Computed properties of TaZr2Se6 (P-3m1)

This crystal was derived from TaSn2Se6 (P-3m1; itself made from SnSe2 by substitution) by replacing Sn by Zr.

How was it computed?
The geometry is from rVV10 (our DFT code, 420 eV cutoff) under symmetry constraints. Values from the hybrid HSE06+D3(BJ) (our DFT code) and r2SCAN+D3(BJ) (our DFT code) follow a separate relaxation.

Computing times, on virtual CPUs of a shared Intel Xeon server
Method | k-points | One run
rVV10 (our DFT code) | 10×10×2 | 1.8 min on 1 CPU
r2SCAN+D3(BJ) (our DFT code) | 10×10×2 | 2.2 min on 1 CPU
r2SCAN-L (VASP) | 10×10×2 | not given
HSE06+D3(BJ) (our DFT code) | 10×10×2 | 2.4 min on 8 CPUs
One run is the wall time to compute the 9-atom cell from scratch, at fixed geometry with those k-points, plus any analysis of its bands, orbitals and charges, which differs between methods.

HSE06+D3(BJ) (our DFT code): In tests on layered crystals, this functional made a layer's own lattice about 1% too small, and put the layers about 3% too close. HSE06+D3(BJ) tends to make a metal's bands too wide and its moments too large, so a GGA is often nearer to measurement. The density of states is a broadened average over interpolated bands, and can be 20% or more from the value at the Fermi level itself. The geometry comes from the rVV10 functional, which tends to make lattice constants too large, by up to about 3%.

Where are the atoms?
data_TaZr2Se6
_symmetry_space_group_name_H-M 'P-3m1'
_symmetry_Int_Tables_number 164
_cell_length_a 3.727
_cell_length_b 3.727
_cell_length_c 18.609
_cell_angle_alpha 90
_cell_angle_beta 90
_cell_angle_gamma 120
loop_
_atom_site_label
_atom_site_fract_x
_atom_site_fract_y
_atom_site_fract_z
Se1 0.6667 0.3333 0.2437
Se2 0.3333 0.6667 0.085
Se3 0.3333 0.6667 0.4201
Zr1 0 0 0.3321
Ta1 0 0 0

What does the calculation predict?
Property | rVV10 | HSE06+D3(BJ) | r2SCAN+D3(BJ)
Formation energy (eV/atom) | −1.089 | −1.293 | −1.322
Volume per atom (Å³) | 24.87 | 22.41 | 24.25
Bulk modulus (GPa) | 38 | n/a | n/a
Density of states at E_F (states/eV per atom) | 0.36 | 0.27 | 0.32
Shear modulus (GPa) | 24 | n/a | n/a
Highest phonon at Γ (cm⁻¹) | 260 | n/a | 280

It has no band gap in rVV10, and the states at the Fermi level are mainly Ta d and Zr d. It has none in HSE06+D3(BJ) either.

What is known of its stability?
At 0 K, rVV10 finds no imaginary vibration at the zone centre.